Relaxed structures: Nb3Rh

One point defect at a time was put into Nb3Rh: Rh vacancy; Nb-on-Rh antisite. The perfect cell has 32 atoms. Its lattice was held, and the atoms relaxed.

A neutral Rh vacancy in Nb3Rh (Fm-3m), 32-atom cell, relaxed in r2SCAN:
{"group": "Fm-3m", "cell": {"a": 12.884}, "sites": [["Nb", "8c", 0.25, 0.25, 0.25], ["Nb", "24e", 0, 0, 0.249], ["Nb", "32f", 0.1228, 0.1228, 0.3772], ["Nb", "32f", 0.1254, 0.1254, 0.1254], ["Rh", "4a", 0, 0, 0], ["Rh", "24d", 0, 0.25, 0.25]]}

A neutral Rh vacancy in Nb3Rh (Fm-3m), 32-atom cell, relaxed in PBEsol:
{"group": "Fm-3m", "cell": {"a": 12.787}, "sites": [["Nb", "8c", 0.25, 0.25, 0.25], ["Nb", "24e", 0, 0, 0.2491], ["Nb", "32f", 0.1229, 0.1229, 0.3771], ["Nb", "32f", 0.1253, 0.1253, 0.1253], ["Rh", "4a", 0, 0, 0], ["Rh", "24d", 0, 0.25, 0.25]]}

A neutral Nb-on-Rh antisite in Nb3Rh (Fm-3m), 32-atom cell, relaxed in r2SCAN:
{"group": "Fm-3m", "cell": {"a": 12.884}, "sites": [["Nb", "4b", 0, 0, 0.5], ["Nb", "8c", 0.25, 0.25, 0.25], ["Nb", "24e", 0, 0, 0.2486], ["Nb", "32f", 0.1243, 0.1243, 0.1243], ["Nb", "32f", 0.126, 0.126, 0.374], ["Rh", "4a", 0, 0, 0], ["Rh", "24d", 0, 0.25, 0.25]]}

A neutral Nb-on-Rh antisite in Nb3Rh (Fm-3m), 32-atom cell, relaxed in PBEsol:
{"group": "Fm-3m", "cell": {"a": 12.787}, "sites": [["Nb", "4b", 0, 0, 0.5], ["Nb", "8c", 0.25, 0.25, 0.25], ["Nb", "24e", 0, 0, 0.2485], ["Nb", "32f", 0.1243, 0.1243, 0.1243], ["Nb", "32f", 0.1259, 0.1259, 0.3741], ["Rh", "4a", 0, 0, 0], ["Rh", "24d", 0, 0.25, 0.25]]}
